Relaxed structures: ZnWO4

In ZnWO4, one W atom in 8 was replaced by Zr or Bi. All runs used one cell of 48 atoms, in which the atoms and the lattice relaxed.

Zr substituting for W in ZnWO4 (P2/c), 1 in 8, spin-polarized, relaxed in PBEsol:
{"group": "C2", "cell": {"a": 13.546, "b": 11.432, "c": 9.351, "beta": 133.27}, "sites": [["O", "4c", 0.0742, 0.3125, 0.4453], ["O", "4c", 0.0786, 0.8106, 0.4516], ["O", "4c", 0.0787, 0.3111, 0.9499], ["O", "4c", 0.0866, 0.8258, 0.9393], ["O", "4c", 0.0881, 0.0702, 0.4777], ["O", "4c", 0.0927, 0.0733, 0.9838], ["O", "4c", 0.0939, 0.5703, 0.4859], ["O", "4c", 0.0946, 0.569, 0.987], ["O", "4c", 0.1567, 0.1763, 0.2646], ["O", "4c", 0.1576, 0.6765, 0.765], ["O", "4c", 0.1579, 0.1782, 0.7648], ["O", "4c", 0.1697, 0.6765, 0.2837], ["O", "4c", 0.1706, 0.9349, 0.2969], ["O", "4c", 0.1712, 0.4389, 0.8013], ["O", "4c", 0.1718, 0.4343, 0.306], ["O", "4c", 0.174, 0.9401, 0.793], ["W", "2a", 0, 0.2146, 0], ["W", "2b", 0, 0.214, 0.5], ["W", "2b", 0, 0.7142, 0.5], ["W", "4c", 0.245, 0.5372, 0.2531], ["W", "4c", 0.2486, 0.0328, 0.2481], ["Zn", "4c", 0.001, 0.4642, 0.7508], ["Zn", "4c", 0.0051, 0.9604, 0.7503], ["Zn", "4c", 0.2472, 0.2862, 0.4969], ["Zn", "4c", 0.2491, 0.2872, 0.0012], ["Zr", "2a", 0, 0.7248, 0]]}

Bi substituting for W in ZnWO4 (P2/c), 1 in 8, spin-polarized, relaxed in r2SCAN:
{"group": "C2", "cell": {"a": 13.563, "b": 11.485, "c": 9.378, "beta": 133.18}, "sites": [["Bi", "2a", 0, 0.7181, 0], ["O", "4c", 0.0746, 0.3133, 0.4467], ["O", "4c", 0.0777, 0.8118, 0.4514], ["O", "4c", 0.0778, 0.3117, 0.9493], ["O", "4c", 0.089, 0.8277, 0.9458], ["O", "4c", 0.0899, 0.0696, 0.4784], ["O", "4c", 0.0942, 0.0738, 0.9858], ["O", "4c", 0.0946, 0.5712, 0.4867], ["O", "4c", 0.099, 0.5696, 0.9905], ["O", "4c", 0.1549, 0.1769, 0.7613], ["O", "4c", 0.1554, 0.1773, 0.263], ["O", "4c", 0.1566, 0.6775, 0.7638], ["O", "4c", 0.17, 0.4396, 0.7987], ["O", "4c", 0.1705, 0.676, 0.2866], ["O", "4c", 0.173, 0.9363, 0.2995], ["O", "4c", 0.173, 0.4347, 0.3044], ["O", "4c", 0.1737, 0.9377, 0.7965], ["W", "2a", 0, 0.2159, 0], ["W", "2b", 0, 0.2173, 0.5], ["W", "2b", 0, 0.7156, 0.5], ["W", "4c", 0.2478, 0.033, 0.741], ["W", "4c", 0.2496, 0.0328, 0.2487], ["Zn", "4c", 0.0002, 0.466, 0.7502], ["Zn", "4c", 0.003, 0.9607, 0.7542], ["Zn", "4c", 0.2474, 0.2859, 0.4953], ["Zn", "4c", 0.2479, 0.2835, 0.9985]]}

Bi substituting for W in ZnWO4 (P2/c), 1 in 8, spin-polarized, relaxed in PBEsol:
{"group": "C2", "cell": {"a": 13.541, "b": 11.474, "c": 9.361, "beta": 133.15}, "sites": [["Bi", "2a", 0, 0.719, 0], ["O", "4c", 0.0746, 0.3131, 0.4461], ["O", "4c", 0.0774, 0.8115, 0.4503], ["O", "4c", 0.0777, 0.3118, 0.9485], ["O", "4c", 0.0893, 0.07, 0.4777], ["O", "4c", 0.0903, 0.8292, 0.9472], ["O", "4c", 0.0934, 0.0742, 0.9848], ["O", "4c", 0.0939, 0.5713, 0.4859], ["O", "4c", 0.0987, 0.5694, 0.9899], ["O", "4c", 0.1555, 0.1763, 0.7622], ["O", "4c", 0.1563, 0.1771, 0.2639], ["O", "4c", 0.1575, 0.6771, 0.7646], ["O", "4c", 0.1697, 0.4398, 0.7993], ["O", "4c", 0.1714, 0.6755, 0.2882], ["O", "4c", 0.1731, 0.4344, 0.3052], ["O", "4c", 0.1731, 0.9363, 0.3003], ["O", "4c", 0.1736, 0.9373, 0.7967], ["W", "2a", 0, 0.2152, 0], ["W", "2b", 0, 0.2163, 0.5], ["W", "2b", 0, 0.7146, 0.5], ["W", "4c", 0.2479, 0.0335, 0.7414], ["W", "4c", 0.2494, 0.0335, 0.2483], ["Zn", "4c", 0.0001, 0.4652, 0.25], ["Zn", "4c", 0.0027, 0.9607, 0.7534], ["Zn", "4c", 0.2473, 0.2865, 0.4952], ["Zn", "4c", 0.2475, 0.2838, 0.9981]]}
